Relaxed structures: In3AlPAs3

In In3AlPAs3, every As atom was replaced by N or Sb. Each began in the structure of In3AlPAs3, and the atoms and the lattice relaxed within its symmetry.

In3AlPAs3 (P3m1), relaxed in r2SCAN (our DFT code):
{"group": "P3m1", "cell": {"a": 4.191, "c": 13.852}, "sites": [["Al", "1b", "1/3", "2/3", 0.9958], ["As", "1b", "1/3", "2/3", 0.1734], ["As", "1b", "1/3", "2/3", 0.6927], ["As", "1c", "2/3", "1/3", 0.4332], ["In", "1b", "1/3", "2/3", 0.5023], ["In", "1c", "2/3", "1/3", 0.2429], ["In", "1c", "2/3", "1/3", 0.7623], ["P", "1c", "2/3", "1/3", 0.9483]]}

In3AlPAs3 (P3m1), relaxed in PBEsol (our DFT code):
{"group": "P3m1", "cell": {"a": 4.178, "c": 13.793}, "sites": [["Al", "1b", "1/3", "2/3", 0.995], ["As", "1b", "1/3", "2/3", 0.1734], ["As", "1b", "1/3", "2/3", 0.6929], ["As", "1c", "2/3", "1/3", 0.4333], ["In", "1b", "1/3", "2/3", 0.5024], ["In", "1c", "2/3", "1/3", 0.2429], ["In", "1c", "2/3", "1/3", 0.7627], ["P", "1c", "2/3", "1/3", 0.9485]]}

In3AlPAs3 (P3m1), relaxed in LDA (CP2K):
{"group": "P3m1", "cell": {"a": 4.15, "c": 13.715}, "sites": [["Al", "1b", "1/3", "2/3", 0.9951], ["As", "1b", "1/3", "2/3", 0.1733], ["As", "1b", "1/3", "2/3", 0.6928], ["As", "1c", "2/3", "1/3", 0.4333], ["In", "1b", "1/3", "2/3", 0.5024], ["In", "1c", "2/3", "1/3", 0.243], ["In", "1c", "2/3", "1/3", 0.7626], ["P", "1c", "2/3", "1/3", 0.9484]]}

In3AlPN3 (P3m1), relaxed in r2SCAN (our DFT code):
{"group": "P3m1", "cell": {"a": 3.619, "c": 11.709}, "sites": [["Al", "1b", "1/3", "2/3", 0.0309], ["In", "1b", "1/3", "2/3", 0.4897], ["In", "1c", "2/3", "1/3", 0.2485], ["In", "1c", "2/3", "1/3", 0.7328], ["N", "1b", "1/3", "2/3", 0.1914], ["N", "1b", "1/3", "2/3", 0.6743], ["N", "1c", "2/3", "1/3", 0.4331], ["P", "1c", "2/3", "1/3", 0.9504]]}

In3AlPN3 (P3m1), relaxed in PBEsol (our DFT code):
{"group": "P3m1", "cell": {"a": 3.607, "c": 11.706}, "sites": [["Al", "1b", "1/3", "2/3", 0.0311], ["In", "1b", "1/3", "2/3", 0.4898], ["In", "1c", "2/3", "1/3", 0.249], ["In", "1c", "2/3", "1/3", 0.7325], ["N", "1b", "1/3", "2/3", 0.192], ["N", "1b", "1/3", "2/3", 0.6741], ["N", "1c", "2/3", "1/3", 0.4332], ["P", "1c", "2/3", "1/3", 0.9492]]}

In3AlPN3 (P3m1), relaxed in LDA (CP2K):
{"group": "P3m1", "cell": {"a": 3.584, "c": 11.648}, "sites": [["Al", "1b", "1/3", "2/3", 0.0305], ["In", "1b", "1/3", "2/3", 0.4902], ["In", "1c", "2/3", "1/3", 0.2486], ["In", "1c", "2/3", "1/3", 0.7336], ["N", "1b", "1/3", "2/3", 0.1907], ["N", "1b", "1/3", "2/3", 0.6745], ["N", "1c", "2/3", "1/3", 0.4329], ["P", "1c", "2/3", "1/3", 0.9499]]}

In3AlPSb3 (P3m1), relaxed in r2SCAN (our DFT code):
{"group": "P3m1", "cell": {"a": 4.432, "c": 14.703}, "sites": [["Al", "1b", "1/3", "2/3", 0.9865], ["In", "1b", "1/3", "2/3", 0.506], ["In", "1c", "2/3", "1/3", 0.2413], ["In", "1c", "2/3", "1/3", 0.7714], ["P", "1c", "2/3", "1/3", 0.9467], ["Sb", "1b", "1/3", "2/3", 0.1684], ["Sb", "1b", "1/3", "2/3", 0.6977], ["Sb", "1c", "2/3", "1/3", 0.4332]]}

In3AlPSb3 (P3m1), relaxed in PBEsol (our DFT code):
{"group": "P3m1", "cell": {"a": 4.41, "c": 14.607}, "sites": [["Al", "1b", "1/3", "2/3", 0.985], ["In", "1b", "1/3", "2/3", 0.5062], ["In", "1c", "2/3", "1/3", 0.241], ["In", "1c", "2/3", "1/3", 0.7721], ["P", "1c", "2/3", "1/3", 0.9476], ["Sb", "1b", "1/3", "2/3", 0.1679], ["Sb", "1b", "1/3", "2/3", 0.6981], ["Sb", "1c", "2/3", "1/3", 0.4331]]}

In3AlPSb3 (P3m1), relaxed in LDA (CP2K):
{"group": "P3m1", "cell": {"a": 4.377, "c": 14.498}, "sites": [["Al", "1b", "1/3", "2/3", 0.9857], ["In", "1b", "1/3", "2/3", 0.506], ["In", "1c", "2/3", "1/3", 0.2412], ["In", "1c", "2/3", "1/3", 0.7714], ["P", "1c", "2/3", "1/3", 0.9473], ["Sb", "1b", "1/3", "2/3", 0.1683], ["Sb", "1b", "1/3", "2/3", 0.6978], ["Sb", "1c", "2/3", "1/3", 0.4332]]}

In3AlPSb3 (P3m1), held on the lattice of In3AlPAs3, relaxed in r2SCAN (our DFT code):
{"group": "P3m1", "cell": {"a": 4.192, "c": 13.847}, "sites": [["Al", "1b", "1/3", "2/3", 0.9812], ["In", "1b", "1/3", "2/3", 0.5072], ["In", "1c", "2/3", "1/3", 0.2407], ["In", "1c", "2/3", "1/3", 0.7752], ["P", "1c", "2/3", "1/3", 0.9523], ["Sb", "1b", "1/3", "2/3", 0.1643], ["Sb", "1b", "1/3", "2/3", 0.6982], ["Sb", "1c", "2/3", "1/3", 0.4318]]}

In3AlPSb3 (P3m1), held on the lattice of In3AlPAs3, relaxed in PBEsol (our DFT code):
{"group": "P3m1", "cell": {"a": 4.179, "c": 13.788}, "sites": [["Al", "1b", "1/3", "2/3", 0.9775], ["In", "1b", "1/3", "2/3", 0.508], ["In", "1c", "2/3", "1/3", 0.2396], ["In", "1c", "2/3", "1/3", 0.7777], ["P", "1c", "2/3", "1/3", 0.9553], ["Sb", "1b", "1/3", "2/3", 0.1622], ["Sb", "1b", "1/3", "2/3", 0.6994], ["Sb", "1c", "2/3", "1/3", 0.4313]]}

In3AlPSb3 (P3m1), held on the lattice of In3AlPAs3, relaxed in LDA (CP2K):
{"group": "P3m1", "cell": {"a": 4.151, "c": 13.711}, "sites": [["Al", "1b", "1/3", "2/3", 0.979], ["In", "1b", "1/3", "2/3", 0.5077], ["In", "1c", "2/3", "1/3", 0.24], ["In", "1c", "2/3", "1/3", 0.7767], ["P", "1c", "2/3", "1/3", 0.9543], ["Sb", "1b", "1/3", "2/3", 0.1629], ["Sb", "1b", "1/3", "2/3", 0.699], ["Sb", "1c", "2/3", "1/3", 0.4314]]}
